Relaxed structures from a DFT study of S on As's site in AlAs (F-43m)

They can include metastable forms, forms that only their symmetry keeps from distorting, and reference structures, such as a clean host or a free molecule. Many lattices were held, and may come from another functional.

A supercell with the defect (32 Al, 31 As and 1 S atoms, charge +1), relaxed in r2SCAN:
64
Lattice="0 11.3537 0 -11.3537 0 0 0 0 11.3537" pbc="T T T"
Al -5.667 0.001 0
Al -2.847 2.838 0
Al 0.001 5.686 0
Al -8.515 8.507 0
S -9.935 1.419 1.42
As -4.258 1.419 1.42
As -7.111 4.242 1.431
As -1.405 4.242 1.408
As -9.935 7.096 1.42
As -4.258 7.096 1.42
As -7.111 9.949 1.408
As -1.405 9.949 1.431
Al -2.847 0.001 2.838
Al -5.667 2.839 2.838
Al -0.007 2.846 2.846
Al -8.515 5.686 2.838
Al -2.833 5.673 2.842
Al -5.681 8.52 2.842
Al 0.001 8.507 2.838
Al -8.508 11.347 2.845
As -7.111 1.43 4.243
As -1.405 1.407 4.243
As -9.923 4.242 4.243
As -9.946 9.949 4.243
As -4.258 4.257 4.258
As -7.097 7.096 4.258
As -1.419 7.095 4.258
As -4.258 9.935 4.258
Al 0.001 0.001 5.686
Al -8.515 2.838 5.686
Al -2.833 2.843 5.672
Al -5.675 5.679 5.678
Al -0.004 5.673 5.672
Al -8.511 8.52 5.672
Al -2.84 8.514 5.678
Al -5.681 11.35 5.672
As -9.935 1.419 7.097
As -4.258 1.419 7.096
As -7.097 4.257 7.097
As -1.419 4.257 7.096
As -9.935 7.096 7.096
As -4.258 7.096 7.097
As -7.097 9.935 7.096
As -1.419 9.935 7.097
Al -8.515 0.001 8.506
Al -5.681 2.843 8.52
Al 0.001 2.839 8.506
Al -8.511 5.673 8.52
Al -2.84 5.679 8.513
Al -5.675 8.514 8.513
Al -0.004 8.52 8.52
Al -2.833 11.35 8.52
As -7.111 1.407 9.95
As -1.405 1.43 9.95
As -9.946 4.242 9.95
As -4.258 4.257 9.935
As -7.097 7.095 9.935
As -1.419 7.096 9.935
As -9.923 9.949 9.95
As -4.258 9.935 9.935
Al -8.507 2.846 11.346
Al -5.681 5.673 11.349
Al -2.833 8.52 11.349
Al -0.007 11.347 11.346

A supercell with the defect (108 Al, 107 As and 1 S atoms, charge +1), relaxed in r2SCAN:
216
Lattice="0 17.0306 0 -17.0306 0 0 0 0 17.0306" pbc="T T T"
Al -11.339 0.001 0.001
Al -5.682 -0.001 -0.001
Al -8.51 2.84 -0.002
Al -2.853 2.838 0.001
Al -5.677 5.678 0.001
Al 0.001 5.691 0.001
Al -14.191 8.52 -0.002
Al -8.518 8.513 0
Al -2.839 8.516 0.001
Al -0.001 11.349 -0.001
Al -11.353 11.354 0.001
Al -5.674 11.357 0
Al -14.193 14.178 0.001
Al -8.515 14.192 0.001
S -15.611 1.42 1.419
As -9.929 1.419 1.419
As -4.264 1.419 1.419
As -12.79 4.24 1.432
As -1.402 4.24 1.406
As -7.096 4.258 1.419
As -15.611 7.102 1.419
As -9.943 7.087 1.419
As -4.249 7.087 1.42
As -12.772 9.935 1.419
As -7.096 9.934 1.419
As -1.42 9.934 1.419
As -15.612 12.767 1.42
As -9.943 12.782 1.42
As -4.249 12.781 1.419
As -12.79 15.629 1.406
As -7.096 15.611 1.419
As -1.402 15.628 1.433
Al -8.511 -0.001 2.84
Al -2.853 0.001 2.838
Al -11.339 2.838 2.837
Al -5.682 2.84 2.84
Al -0.007 2.845 2.845
Al -14.193 5.691 2.837
Al -8.515 5.678 2.837
Al -2.831 5.669 2.844
Al -11.353 8.516 2.837
Al -5.674 8.512 2.838
Al -0.001 8.52 2.84
Al -14.191 11.349 2.84
Al -8.518 11.357 2.838
Al -2.839 11.353 2.838
Al -11.361 14.2 2.844
Al -5.677 14.192 2.838
Al 0.001 14.178 2.838
Al -14.186 17.024 2.845
As -12.791 1.432 4.24
As -1.402 1.406 4.241
As -15.598 4.24 4.24
As -15.625 15.628 4.241
As -7.096 1.419 4.258
As -9.935 4.258 4.258
As -4.256 4.255 4.255
As -12.772 7.096 4.258
As -7.096 7.095 4.257
As -1.417 7.094 4.255
As -15.612 9.934 4.259
As -9.936 9.935 4.257
As -4.257 9.934 4.257
As -12.776 12.775 4.255
As -7.097 12.774 4.257
As -1.421 12.772 4.259
As -9.936 15.614 4.255
As -4.258 15.61 4.259
Al -5.677 0.001 5.678
Al 0 0 5.691
Al -14.193 2.838 5.691
Al -8.515 2.838 5.677
Al -2.831 2.844 5.669
Al -11.352 5.678 5.678
Al -5.677 5.677 5.677
Al -0.006 5.669 5.669
Al -14.193 8.516 5.677
Al -8.515 8.516 5.677
Al -2.839 8.515 5.677
Al -11.353 11.354 5.677
Al -5.678 11.353 5.677
Al 0.001 11.353 5.678
Al -14.187 14.199 5.67
Al -8.516 14.192 5.677
Al -2.84 14.191 5.678
Al -11.361 17.025 5.669
As -15.612 1.419 7.102
As -9.944 1.419 7.087
As -4.249 1.419 7.088
As -12.772 4.258 7.096
As -7.096 4.256 7.095
As -1.417 4.255 7.094
As -15.612 7.087 7.087
As -9.935 7.096 7.096
As -4.257 7.095 7.096
As -12.774 9.935 7.095
As -7.096 9.934 7.096
As -1.418 9.934 7.095
As -15.611 12.781 7.088
As -9.935 12.773 7.096
As -4.258 12.773 7.097
As -12.776 15.614 7.094
As -7.097 15.612 7.095
As -1.421 15.61 7.097
Al -14.191 -0.001 8.52
Al -8.518 0.001 8.512
Al -2.839 0.001 8.516
Al -11.353 2.838 8.515
Al -5.674 2.838 8.512
Al -0.001 2.84 8.52
Al -14.193 5.678 8.515
Al -8.515 5.677 8.516
Al -2.839 5.677 8.515
Al -11.354 8.516 8.516
Al -5.677 8.516 8.515
Al 0.001 8.512 8.512
Al -14.192 11.357 8.512
Al -8.515 11.354 8.516
Al -2.838 11.353 8.516
Al -11.353 14.192 8.515
Al -5.677 14.192 8.516
Al 0.001 14.192 8.516
As -12.772 1.419 9.934
As -7.096 1.419 9.935
As -1.42 1.419 9.935
As -15.611 4.258 9.934
As -9.936 4.256 9.935
As -4.257 4.256 9.934
As -12.774 7.095 9.935
As -7.096 7.096 9.935
As -1.418 7.095 9.934
As -15.611 9.934 9.935
As -9.935 9.934 9.935
As -4.257 9.934 9.935
As -12.774 12.774 9.934
As -7.096 12.773 9.935
As -1.418 12.774 9.935
As -15.612 15.611 9.935
As -9.936 15.613 9.934
As -4.257 15.612 9.935
Al -0.001 -0.001 11.349
Al -14.191 2.84 11.349
Al -11.353 0.001 11.353
Al -5.674 0.001 11.357
Al -8.518 2.838 11.356
Al -2.839 2.838 11.353
Al -11.353 5.678 11.353
Al -5.677 5.677 11.353
Al 0.001 5.678 11.353
Al -14.192 8.513 11.356
Al -8.515 8.516 11.353
Al -2.838 8.516 11.353
Al -11.354 11.353 11.353
Al -5.677 11.354 11.353
Al 0.001 11.357 11.357
Al -14.193 14.192 11.353
Al -8.515 14.192 11.353
Al -2.839 14.192 11.354
As -15.611 1.419 12.767
As -9.943 1.42 12.782
As -4.249 1.419 12.782
As -12.776 4.255 12.774
As -7.096 4.256 12.774
As -1.42 4.258 12.773
As -15.611 7.087 12.782
As -9.935 7.096 12.773
As -4.258 7.096 12.773
As -12.774 9.934 12.774
As -7.096 9.934 12.773
As -1.418 9.935 12.774
As -15.612 12.782 12.782
As -9.935 12.773 12.773
As -4.257 12.773 12.774
As -12.772 15.611 12.773
As -7.096 15.613 12.774
As -1.417 15.614 12.775
Al -14.193 0.001 14.178
Al -8.515 0.001 14.192
Al -11.361 2.844 14.199
Al -5.677 2.838 14.192
Al 0.001 2.838 14.178
Al -14.186 5.67 14.199
Al -8.515 5.678 14.191
Al -2.839 5.678 14.191
Al -11.353 8.516 14.191
Al -5.677 8.516 14.192
Al 0.001 8.516 14.192
Al -14.193 11.354 14.192
Al -8.514 11.353 14.192
Al -2.839 11.354 14.192
Al -11.352 14.191 14.191
Al -5.677 14.192 14.192
Al -0.005 14.2 14.2
Al -2.831 17.025 14.2
As -12.79 1.407 15.629
As -7.096 1.419 15.611
As -1.402 1.432 15.629
As -15.624 4.24 15.629
As -9.936 4.255 15.614
As -4.258 4.258 15.611
As -12.776 7.095 15.614
As -7.096 7.095 15.613
As -1.42 7.096 15.611
As -15.611 9.935 15.611
As -9.936 9.934 15.613
As -4.257 9.935 15.613
As -12.772 12.773 15.611
As -7.096 12.774 15.613
As -1.417 12.775 15.614
As -15.598 15.629 15.629
As -9.935 15.611 15.611
As -4.256 15.614 15.614
Al -14.185 2.845 17.024
Al -11.361 5.67 17.024
Al -2.831 14.2 17.025
Al -0.007 17.024 17.024

A supercell with the defect (32 Al, 31 As and 1 S atoms, charge +1), relaxed in HSE06 with r2SCAN's correction to the forces for the k-mesh:
64
Lattice="0 11.3524 0 -11.3524 0 0 0 0 11.3524" pbc="T T T"
Al -5.666 0.001 0
Al -2.847 2.838 0
Al 0.001 5.686 0
Al -8.514 8.505 0
S -9.934 1.418 1.42
As -4.258 1.418 1.42
As -7.11 4.242 1.431
As -1.405 4.242 1.407
As -9.934 7.095 1.42
As -4.258 7.095 1.419
As -7.11 9.948 1.407
As -1.405 9.948 1.432
Al -2.847 0.001 2.838
Al -5.666 2.839 2.837
Al -0.007 2.846 2.845
Al -8.514 5.686 2.837
Al -2.833 5.672 2.842
Al -5.681 8.52 2.842
Al 0.001 8.505 2.838
Al -8.507 11.346 2.844
As -7.11 1.431 4.243
As -1.405 1.407 4.243
As -9.922 4.242 4.243
As -9.946 9.948 4.243
As -4.257 4.256 4.257
As -7.096 7.095 4.257
As -1.419 7.094 4.257
As -4.258 9.933 4.257
Al 0.001 0.001 5.685
Al -8.514 2.838 5.685
Al -2.833 2.843 5.671
Al -5.674 5.678 5.678
Al -0.004 5.672 5.671
Al -8.51 8.52 5.671
Al -2.839 8.513 5.678
Al -5.681 11.349 5.671
As -9.934 1.419 7.096
As -4.258 1.419 7.096
As -7.096 4.256 7.096
As -1.419 4.256 7.095
As -9.934 7.095 7.096
As -4.258 7.095 7.096
As -7.096 9.933 7.095
As -1.419 9.933 7.096
Al -8.514 0.001 8.504
Al -5.681 2.843 8.519
Al 0.001 2.839 8.504
Al -8.51 5.672 8.519
Al -2.839 5.678 8.512
Al -5.674 8.513 8.512
Al -0.004 8.52 8.519
Al -2.833 11.349 8.519
As -7.11 1.407 9.948
As -1.405 1.431 9.948
As -9.946 4.242 9.949
As -4.258 4.256 9.934
As -7.096 7.094 9.934
As -1.419 7.095 9.934
As -9.922 9.947 9.948
As -4.257 9.933 9.934
Al -8.507 2.845 11.345
Al -5.681 5.672 11.348
Al -2.833 8.52 11.348
Al -0.007 11.346 11.345

A supercell with the defect (32 Al, 31 As and 1 S atoms, charge +1), relaxed in PBEsol with r2SCAN's correction to the forces for the k-mesh:
64
Lattice="0 11.3638 0 -11.3638 0 0 0 0 11.3638" pbc="T T T"
Al -5.671 0.001 -0.001
Al -2.85 2.841 0
Al 0.001 5.692 -0.001
Al -8.522 8.514 0
S -9.943 1.42 1.421
As -4.262 1.42 1.421
As -7.118 4.246 1.433
As -1.405 4.246 1.408
As -9.944 7.102 1.421
As -4.262 7.102 1.421
As -7.118 9.959 1.408
As -1.406 9.958 1.434
Al -2.851 0 2.841
Al -5.671 2.841 2.84
Al -0.003 2.844 2.844
Al -8.522 5.692 2.84
Al -2.835 5.676 2.844
Al -5.688 8.529 2.844
Al 0 8.513 2.841
Al -8.52 11.361 2.844
As -7.118 1.433 4.246
As -1.406 1.407 4.247
As -9.931 4.246 4.246
As -9.957 9.958 4.247
As -4.261 4.261 4.262
As -7.103 7.102 4.262
As -1.421 7.101 4.262
As -4.263 9.942 4.262
Al 0 0 5.692
Al -8.522 2.841 5.691
Al -2.835 2.845 5.676
Al -5.68 5.684 5.683
Al -0.003 5.676 5.676
Al -8.518 8.529 5.676
Al -2.843 8.521 5.684
Al -5.688 11.361 5.676
As -9.944 1.42 7.103
As -4.262 1.42 7.103
As -7.103 4.261 7.103
As -1.421 4.261 7.102
As -9.944 7.102 7.103
As -4.262 7.102 7.103
As -7.103 9.943 7.102
As -1.421 9.942 7.104
Al -8.522 0.001 8.512
Al -5.687 2.846 8.528
Al 0.001 2.841 8.512
Al -8.518 5.677 8.528
Al -2.842 5.684 8.521
Al -5.68 8.522 8.521
Al -0.003 8.529 8.529
Al -2.835 11.361 8.528
As -4.262 4.261 9.944
As -7.103 7.102 9.944
As -1.421 7.102 9.944
As -4.261 9.943 9.944
As -7.118 1.407 9.959
As -1.405 1.433 9.959
As -9.956 4.246 9.959
As -9.931 9.958 9.959
Al -8.519 2.844 11.36
Al -5.687 5.677 11.359
Al -2.835 8.529 11.359
Al -0.003 11.361 11.361
